Relaxed structures: In5Ga3Se5S3

One point defect at a time was put into In5Ga3Se5S3: Ga vacancy (site 1 of 3); S-on-Ga antisite (site 3 of 3); In vacancy (site 4 of 5). The perfect cell has 48 atoms. Its lattice was held, and the atoms relaxed.

In5Ga3Se5S3 (P3m1), relaxed in rVV10:
{"group": "P3m1", "cell": {"a": 3.941, "c": 32.82}, "sites": [["Ga", "1a", 0, 0, 0.4143], ["Ga", "1a", 0, 0, 0.9157], ["Ga", "1b", "1/3", "2/3", 0.1688], ["In", "1a", 0, 0, 0.3333], ["In", "1a", 0, 0, 0.8345], ["In", "1b", "1/3", "2/3", 0.0875], ["In", "1b", "1/3", "2/3", 0.5865], ["In", "1b", "1/3", "2/3", 0.6728], ["S", "1a", 0, 0, 0.198], ["S", "1a", 0, 0, 0.7088], ["S", "1b", "1/3", "2/3", 0.7985], ["Se", "1a", 0, 0, 0.0456], ["Se", "1a", 0, 0, 0.5444], ["Se", "1b", "1/3", "2/3", 0.2914], ["Se", "1b", "1/3", "2/3", 0.4493], ["Se", "1b", "1/3", "2/3", 0.9506]]}

A neutral Ga vacancy (site 1 of 3) in In5Ga3Se5S3 (P3m1), 48-atom cell, spin-polarized, relaxed in r2SCAN+D3(BJ):
{"group": "P31m", "cell": {"a": 6.677, "c": 32.92}, "sites": [["Ga", "2b", "1/3", "2/3", 0.1652], ["Ga", "3c", 0, 0.3336, 0.4055], ["Ga", "3c", 0, 0.3338, 0.9217], ["In", "1a", 0, 0, 0.1252], ["In", "1a", 0, 0, 0.5866], ["In", "1a", 0, 0, 0.6715], ["In", "2b", "1/3", "2/3", 0.0854], ["In", "2b", "1/3", "2/3", 0.5866], ["In", "2b", "1/3", "2/3", 0.6715], ["In", "3c", 0, 0.3326, 0.3258], ["In", "3c", 0, 0.3342, 0.8419], ["S", "1a", 0, 0, 0.8063], ["S", "2b", "1/3", "2/3", 0.8059], ["S", "3c", 0, 0.3205, 0.1837], ["S", "3c", 0, 0.3333, 0.7073], ["Se", "1a", 0, 0, 0.2844], ["Se", "1a", 0, 0, 0.4395], ["Se", "1a", 0, 0, 0.9553], ["Se", "2b", "1/3", "2/3", 0.2846], ["Se", "2b", "1/3", "2/3", 0.4396], ["Se", "2b", "1/3", "2/3", 0.9559], ["Se", "3c", 0, 0.2822, 0.0599], ["Se", "3c", 0, 0.3334, 0.5452]]}

A neutral Ga vacancy (site 1 of 3) in In5Ga3Se5S3 (P3m1), 48-atom cell, spin-polarized, relaxed in rVV10:
{"group": "P31m", "cell": {"a": 6.827, "c": 32.82}, "sites": [["Ga", "2b", "1/3", "2/3", 0.8339], ["Ga", "3c", 0, 0.6663, 0.0779], ["Ga", "3c", 0, 0.667, 0.5933], ["In", "1a", 0, 0, 0.3277], ["In", "1a", 0, 0, 0.4145], ["In", "1a", 0, 0, 0.8728], ["In", "2b", "1/3", "2/3", 0.3278], ["In", "2b", "1/3", "2/3", 0.4146], ["In", "2b", "1/3", "2/3", 0.9161], ["In", "3c", 0, 0.6659, 0.1596], ["In", "3c", 0, 0.6684, 0.6749], ["S", "1a", 0, 0, 0.1956], ["S", "2b", "1/3", "2/3", 0.196], ["S", "3c", 0, 0.6667, 0.2914], ["S", "3c", 0, 0.6753, 0.8136], ["Se", "1a", 0, 0, 0.0432], ["Se", "1a", 0, 0, 0.558], ["Se", "1a", 0, 0, 0.7175], ["Se", "2b", "1/3", "2/3", 0.0426], ["Se", "2b", "1/3", "2/3", 0.5582], ["Se", "2b", "1/3", "2/3", 0.7167], ["Se", "3c", 0, 0.6667, 0.4569], ["Se", "3c", 0, 0.7194, 0.9416]]}

A neutral S-on-Ga antisite (site 3 of 3) in In5Ga3Se5S3 (P3m1), 48-atom cell, spin-polarized, relaxed in r2SCAN+D3(BJ):
48
Lattice="5.7825 3.3385 0 5.7825 -3.3385 0 0 0 -32.92" pbc="T T T"
Se 7.61 -0.062 -31.35
Se 3.746 -0.046 -31.351
Se 11.471 -0.049 -31.379
In 7.597 -2.285 -29.993
In 5.681 1.072 -30.015
In 9.546 1.055 -30.016
Ga 7.619 -2.272 -27.38
Ga 5.696 1.071 -27.396
Ga 9.552 1.069 -27.396
S 3.77 -0.045 -26.446
S 7.623 -0.041 -26.447
S 11.474 -0.046 -26.439
Se 3.845 -2.217 -23.269
Se 7.701 -2.217 -23.268
Se 5.773 1.122 -23.269
In 5.773 -3.33 -21.916
In 3.846 0.009 -21.916
In 7.701 0.009 -21.916
Ga 5.782 -3.325 -19.304
Ga 3.854 0.014 -19.304
Ga 7.709 0.014 -19.304
Se 3.855 -2.212 -18.188
Se 7.71 -2.212 -18.188
Se 5.782 1.127 -18.188
Se 5.854 -3.295 -14.946
Se 3.926 0.044 -14.939
Se 7.78 0.044 -14.94
In 3.929 -2.184 -13.584
In 7.779 -2.183 -13.583
In 5.854 1.16 -13.582
In 3.937 -2.176 -10.801
In 7.793 -2.174 -10.799
In 5.864 1.164 -10.797
S 5.866 -3.286 -9.621
S 3.937 0.048 -9.632
S 7.792 0.052 -9.631
S 3.938 -2.157 -6.561
S 5.889 1.141 -6.56
S 2.195 1.262 -6.61
In 0.229 0.125 -5.697
In 3.989 0.034 -5.29
In 7.813 0.09 -5.289
S 5.947 -3.241 -3.193
Ga 3.834 -0.231 -2.702
Ga 7.506 0.091 -2.702
Se 1.765 1.015 -1.98
Se 5.581 0.728 -1.415
Se 9.201 1.131 -1.408

A neutral S-on-Ga antisite (site 3 of 3) in In5Ga3Se5S3 (P3m1), 48-atom cell, spin-polarized, relaxed in rVV10:
48
Lattice="5.912 3.4133 0 5.912 -3.4133 0 0 0 -32.8198" pbc="T T T"
Se 11.724 -0.028 -31.352
Se 3.83 -0.025 -31.321
Se 7.779 -0.038 -31.319
In 5.805 1.12 -29.96
In 9.76 1.101 -29.96
In 7.763 -2.315 -29.943
Ga 7.788 -2.3 -27.276
Ga 5.822 1.117 -27.289
Ga 9.765 1.116 -27.289
S 3.854 -0.023 -26.323
S 7.793 -0.019 -26.324
S 11.729 -0.025 -26.317
Se 7.872 -2.271 -23.256
Se 5.902 1.142 -23.257
Se 9.843 1.142 -23.257
In 3.931 0.004 -21.883
In 7.873 0.005 -21.883
In 11.814 0.005 -21.883
Ga 5.912 -3.406 -19.221
Ga 3.941 0.007 -19.221
Ga 7.883 0.007 -19.221
Se 3.942 -2.268 -18.074
Se 7.883 -2.268 -18.074
Se 5.912 1.145 -18.074
Se 0.075 0.029 -14.947
Se 4.016 0.028 -14.942
Se 7.957 0.029 -14.942
In 4.019 -2.249 -13.562
In 2.045 1.166 -13.563
In 5.987 1.169 -13.563
In 4.028 -2.241 -10.729
In 2.06 1.173 -10.731
In 5.999 1.171 -10.73
S 0.09 0.036 -9.545
S 4.029 0.033 -9.549
S 7.968 0.036 -9.549
S 4.028 -2.213 -6.58
S 6.014 1.174 -6.58
S 2.218 1.276 -6.625
In 0.218 0.122 -5.671
In 4.07 0.034 -5.308
In 7.981 0.087 -5.307
S 0.16 0.087 -3.113
Ga 3.927 -0.227 -2.669
Ga 7.681 0.096 -2.669
Se 1.812 1.043 -1.911
Se 5.711 0.775 -1.368
Se 9.439 1.142 -1.366

A neutral In vacancy (site 4 of 5) in In5Ga3Se5S3 (P3m1), 48-atom cell, spin-polarized, relaxed in r2SCAN+D3(BJ):
{"group": "P31m", "cell": {"a": 6.677, "c": 32.92}, "sites": [["Ga", "1a", 0, 0, 0.415], ["Ga", "1a", 0, 0, 0.9281], ["Ga", "2b", "1/3", "2/3", 0.415], ["Ga", "2b", "1/3", "2/3", 0.9014], ["Ga", "3c", 0, 0.6669, 0.1645], ["In", "1a", 0, 0, 0.3355], ["In", "2b", "1/3", "2/3", 0.3355], ["In", "2b", "1/3", "2/3", 0.8175], ["In", "3c", 0, 0.6659, 0.0848], ["In", "3c", 0, 0.6661, 0.5928], ["In", "3c", 0, 0.6687, 0.6776], ["S", "1a", 0, 0, 0.1933], ["S", "1a", 0, 0, 0.7134], ["S", "2b", "1/3", "2/3", 0.1932], ["S", "2b", "1/3", "2/3", 0.713], ["S", "3c", 0, 0.7144, 0.8098], ["Se", "1a", 0, 0, 0.0435], ["Se", "1a", 0, 0, 0.5515], ["Se", "2b", "1/3", "2/3", 0.0434], ["Se", "2b", "1/3", "2/3", 0.5513], ["Se", "3c", 0, 0.6546, 0.9422], ["Se", "3c", 0, 0.6667, 0.2942], ["Se", "3c", 0, 0.6667, 0.449]]}

A neutral In vacancy (site 4 of 5) in In5Ga3Se5S3 (P3m1), 48-atom cell, spin-polarized, relaxed in rVV10:
{"group": "P31m", "cell": {"a": 6.827, "c": 32.82}, "sites": [["Ga", "1a", 0, 0, 0.0671], ["Ga", "1a", 0, 0, 0.5846], ["Ga", "2b", "1/3", "2/3", 0.0978], ["Ga", "2b", "1/3", "2/3", 0.5846], ["Ga", "3c", 0, 0.3331, 0.8341], ["In", "1a", 0, 0, 0.6659], ["In", "2b", "1/3", "2/3", 0.1853], ["In", "2b", "1/3", "2/3", 0.6659], ["In", "3c", 0, 0.3296, 0.3222], ["In", "3c", 0, 0.3334, 0.4088], ["In", "3c", 0, 0.3348, 0.9157], ["S", "1a", 0, 0, 0.2852], ["S", "1a", 0, 0, 0.8047], ["S", "2b", "1/3", "2/3", 0.2865], ["S", "2b", "1/3", "2/3", 0.8048], ["S", "3c", 0, 0.2849, 0.1905], ["Se", "1a", 0, 0, 0.451], ["Se", "1a", 0, 0, 0.9576], ["Se", "2b", "1/3", "2/3", 0.451], ["Se", "2b", "1/3", "2/3", 0.9579], ["Se", "3c", 0, "1/3", 0.708], ["Se", "3c", 0, 0.3333, 0.5495], ["Se", "3c", 0, 0.347, 0.0548]]}
